Magnetic moments of SmLa3Ni4Si4 (P4mm)

The starting structure is that of La3YMn4Si4 (P4mm), with Y replaced by Sm, and Mn replaced by Ni.

Method
VASP relaxed the atoms and the lattice in PBE, with PBE PAW potentials (Si, Ni_pv, La, Sm_3), a 520 eV cutoff, Gaussian smearing of 0.1 eV and 7×7×2 k-points along the computed cell's own vectors. The spins are collinear and spin–orbit coupling is left out, so no moment has an orbital part. An atom's moment is the part within a sphere round it, so the atoms' moments needn't add up to the cell's.

Computing times, on virtual CPUs of a shared Intel Xeon server
Method | k-points | Work | Runs | Total CPU time
PBE (VASP) | 7×7×2 | 1 cell of 12 atoms, relaxed | 7 | 6 h
A total includes any relaxation, mostly from another method's geometry, and further runs for band edges, spin states, other properties or references, whose cells and meshes can differ.

The 4f electrons of Sm are frozen in the core, as in Sm³⁺, so no computed moment includes theirs. By Hund's rules the free ion has 0.71 μB, from spin and orbit together, and a crystal's field can lower that. The PBE formation energy is against the pure elements, each relaxed by the same method, and has no fitted corrections. In a test on known compounds, such values lay typically 0.05 eV per atom from measured enthalpies, and over 0.18 in one case of ten. It doesn't show whether the crystal is stable against other compounds.

Results
Property | Method and value
Net spin moment of the 12-atom cell, without the 4f electrons of Sm | PBE gives 0.00 μB
Formation energy | PBE gives −0.720 eV/atom
Volume | PBE gives 19.70 Å³ per atom

In PBE the state given has no atom with a moment of 0.1 μB or more, and no gap or one of under 0.1 eV. Its spins started with sizes of 1.5 μB on Ni. The crystal was first relaxed from a start with parallel spins, and two other patterns of signs were then tried at that geometry. Both ended with much the same moments as the first. An order that wasn't tried may lie lower. The relaxation kept the symmetry of the atoms and their starting spins. Any distortions of under 0.02 Å were then averaged out.

Structure
The crystal is tetragonal (P4mm). Its 12-atom cell in extended XYZ format, in Å:
12
Lattice="4.1431 0 0 0 4.1431 0 0 0 13.7727" pbc="T T T"
Si 2.072 2.072 5.68
Si 2.072 2.072 12.652
Si 0 0 1.265
Si 0 0 8.02
Ni 2.072 0 0.05
Ni 2.072 0 6.852
Ni 0 2.072 0.05
Ni 0 2.072 6.852
La 2.072 2.072 9.052
La 0 0 4.636
La 0 0 11.637
Sm 2.072 2.072 2.117

Spin moments in μB, without the 4f electrons of Sm, in the same order of atoms:
PBE: 0.00 0.00 0.00 0.00 0.00 0.00 0.00 0.00 0.00 0.00 0.00 0.00